Relaxed structures: InAl7As8

In InAl7As8, one Al atom in 21 (site 2 of 7) was replaced by Zn or Ga. All runs used one cell of 48 atoms, in which the atoms and the lattice relaxed.

InAl7As8 (R3m), relaxed in r2SCAN (VASP):
{"group": "R3m", "cell": {"a": 4.05, "c": 79.477}, "sites": [["Al", "3a", 0, 0, 0.0013], ["Al", "3a", 0, 0, 0.1245], ["Al", "3a", 0, 0, 0.3757], ["Al", "3a", 0, 0, 0.4989], ["Al", "3a", 0, 0, 0.6269], ["Al", "3a", 0, 0, 0.7501], ["Al", "3a", 0, 0, 0.8732], ["As", "3a", 0, 0, 0.0322], ["As", "3a", 0, 0, 0.1554], ["As", "3a", 0, 0, 0.2835], ["As", "3a", 0, 0, 0.4066], ["As", "3a", 0, 0, 0.5298], ["As", "3a", 0, 0, 0.6578], ["As", "3a", 0, 0, 0.781], ["As", "3a", 0, 0, 0.9039], ["In", "3a", 0, 0, 0.2504]]}

InAl7As8 (R3m), relaxed in PBEsol (GPAW):
{"group": "R3m", "cell": {"a": 4.053, "c": 79.485}, "sites": [["Al", "3a", 0, 0, 0.1268], ["Al", "3a", 0, 0, 0.25], ["Al", "3a", 0, 0, 0.3734], ["Al", "3a", 0, 0, 0.5011], ["Al", "3a", 0, 0, 0.6244], ["Al", "3a", 0, 0, 0.8756], ["Al", "3a", 0, 0, 0.9989], ["As", "3a", 0, 0, 0.096], ["As", "3a", 0, 0, 0.219], ["As", "3a", 0, 0, 0.3423], ["As", "3a", 0, 0, 0.4702], ["As", "3a", 0, 0, 0.5935], ["As", "3a", 0, 0, 0.7167], ["As", "3a", 0, 0, 0.8446], ["As", "3a", 0, 0, 0.9679], ["In", "3a", 0, 0, 0.7497]]}

Zn substituting for Al (site 2 of 7) in InAl7As8 (R3m), 1 in 21, relaxed in r2SCAN (VASP):
48
Lattice="6.0626 -3.5002 0.0001 0.0004 7.0011 0 -2.0207 1.1666 26.5352" pbc="T T T"
As 2.021 -1.167 0.709
As 0 2.334 0.709
As 4.042 2.334 0.702
Al 2.019 -1.166 3.177
Al -0.002 2.335 3.177
Zn 4.038 2.336 3.151
As 4.04 -2.333 3.95
As 2.02 1.168 3.95
As -0.003 4.669 3.949
In 4.041 -2.317 6.535
In 2.006 1.159 6.534
In 0.013 4.66 6.534
As 4.041 0.015 7.667
As 2.033 3.494 7.667
As -0.013 6.994 7.667
Al 4.042 0.002 10.11
Al 2.023 3.5 10.11
Al -0.001 7 10.11
As 2.021 -1.167 10.912
As 0 2.334 10.912
As 4.042 2.334 10.919
Al 2.021 -1.167 13.376
Al 0.001 2.334 13.376
Al 4.042 2.334 13.381
As 4.042 -2.333 14.18
As 2.021 1.166 14.18
As 0.001 4.667 14.18
Al 4.043 -2.333 16.644
Al 2.021 1.166 16.644
Al 0.001 4.667 16.644
As 0.001 -0.001 17.446
As 4.043 0 17.446
As 2.022 3.5 17.444
Al 0.001 -0.001 19.912
Al 4.043 0 19.912
Al 2.022 3.5 19.909
As 0.002 2.333 20.71
As 4.042 2.334 20.71
As 2.022 5.833 20.71
Al 0.004 2.335 23.179
Al 4.04 2.335 23.179
Al 2.022 5.831 23.179
As 4.047 -2.332 23.974
As 2.022 1.161 23.974
As -0.003 4.669 23.974
Al 2.021 1.184 26.446
Al 0.015 4.659 26.445
Al 4.027 4.659 26.446

Zn substituting for Al (site 2 of 7) in InAl7As8 (R3m), 1 in 21, relaxed in PBEsol (GPAW):
48
Lattice="6.0666 -3.5026 0.0001 0.0004 7.0059 0 -2.022 1.1674 26.5271" pbc="T T T"
As 2.023 -1.168 0.72
As 0.001 2.335 0.72
As 4.046 2.335 0.724
Al 2.022 -1.168 3.194
Al 0 2.335 3.194
Zn 4.045 2.335 3.16
As 2.038 1.176 3.95
As -0.015 4.679 3.95
As 4.045 4.653 3.95
In 4.044 -2.318 6.528
In 2.007 1.159 6.528
In 0.015 4.662 6.528
As 4.045 0.015 7.644
As 2.036 3.495 7.644
As -0.013 6.998 7.644
Al 4.044 0.002 10.093
Al 2.024 3.502 10.092
Al -0.002 7.005 10.093
As 2.022 -1.167 10.896
As 0 2.336 10.896
As 4.044 2.336 10.903
Al 2.021 -1.167 13.363
Al 0 2.336 13.363
Al 4.044 2.336 13.368
As 4.044 -2.334 14.17
As 2.021 1.168 14.17
As 0 4.671 14.17
Al 4.044 -2.334 16.637
Al 2.021 1.167 16.637
Al 0 4.671 16.636
As -0.001 0 17.44
As 4.044 0.001 17.44
As 2.023 3.503 17.437
Al 0 0 19.909
Al 4.045 0 19.909
Al 2.023 3.503 19.906
As 0.001 2.336 20.708
As 4.044 2.336 20.708
As 2.023 5.837 20.708
Al 0.004 2.337 23.179
Al 4.042 2.337 23.179
Al 2.023 5.834 23.179
As 4.049 -2.333 23.976
As 2.023 1.162 23.976
As -0.003 4.673 23.976
Al 2.023 1.185 26.45
Al 0.017 4.661 26.45
Al 4.031 4.661 26.45

Ga substituting for Al (site 2 of 7) in InAl7As8 (R3m), 1 in 21, relaxed in r2SCAN (VASP):
48
Lattice="6.0737 -3.5067 0 0 7.0134 0 -2.0246 1.1689 26.4958" pbc="T T T"
As 2.024 -1.169 0.708
As 0 2.338 0.708
As 4.049 2.338 0.7
Al 2.025 -1.169 3.167
Al 0.001 2.337 3.167
Ga 4.051 2.337 3.164
As 4.05 -2.337 3.965
As 2.024 1.168 3.965
As 0.003 4.674 3.965
In 2.026 1.17 6.598
In -0.002 4.677 6.599
In 4.049 4.674 6.598
As 0.001 0.001 7.647
As 4.049 -0.001 7.647
As 2.024 3.507 7.647
Al 0 0 10.086
Al 4.049 0 10.086
Al 2.025 3.507 10.086
As 2.024 -1.169 10.885
As 0 2.338 10.885
As 4.049 2.338 10.885
Al 2.024 -1.169 13.345
Al 0 2.338 13.345
Al 4.049 2.338 13.345
As 4.049 -2.338 14.15
As 2.024 1.169 14.15
As 0 4.676 14.15
Al 4.049 -2.338 16.608
Al 2.024 1.169 16.608
Al 0 4.676 16.608
As 0 0 17.413
As 4.049 0 17.413
As 2.024 3.507 17.413
Al 0 0 19.872
Al 4.049 0 19.872
Al 2.024 3.507 19.872
As 2.024 -1.169 20.677
As 0 2.338 20.677
As 4.049 2.338 20.677
Al 2.024 -1.169 23.135
Al 0 2.338 23.135
Al 4.049 2.338 23.135
As 4.049 -2.338 23.939
As 2.024 1.169 23.939
As 0 4.676 23.94
Al 4.05 -2.337 26.398
Al 2.024 1.167 26.398
Al -0.001 4.676 26.399

Ga substituting for Al (site 2 of 7) in InAl7As8 (R3m), 1 in 21, relaxed in PBEsol (GPAW):
48
Lattice="6.0795 -3.51 -0.0001 0 7.02 0 -2.0268 1.1702 26.5018" pbc="T T T"
As 2.027 -1.17 0.716
As 0 2.34 0.716
As 4.053 2.34 0.705
Al 2.027 -1.17 3.179
Al 0 2.34 3.18
Ga 4.053 2.34 3.176
As 4.053 -2.336 3.98
As 2.024 1.168 3.98
As 0.003 4.678 3.98
In 2.028 1.171 6.6
In -0.001 4.681 6.6
In 4.053 4.679 6.6
As 0.001 0 7.634
As 4.053 -0.001 7.634
As 2.026 3.51 7.634
Al 0 0 10.079
Al 4.053 0 10.079
Al 2.027 3.51 10.079
As 2.026 -1.17 10.879
As 0 2.34 10.879
As 4.053 2.34 10.879
Al 2.026 -1.17 13.342
Al 0 2.34 13.342
Al 4.053 2.34 13.342
As 4.053 -2.34 14.148
As 2.026 1.17 14.148
As 0 4.68 14.148
Al 4.053 -2.34 16.61
Al 2.026 1.17 16.61
Al 0 4.68 16.61
As 0 0 17.415
As 4.053 0 17.415
As 2.026 3.51 17.415
Al 0 0 19.877
Al 4.053 0 19.877
Al 2.026 3.51 19.877
As 2.026 -1.17 20.681
As 0 2.34 20.681
As 4.053 2.34 20.681
Al 2.026 -1.17 23.144
Al 0 2.34 23.144
Al 4.053 2.34 23.144
As 4.052 -2.34 23.948
As 2.026 1.17 23.948
As 0 4.68 23.948
Al 4.054 -2.339 26.411
Al 2.026 1.168 26.411
Al -0.002 4.681 26.411
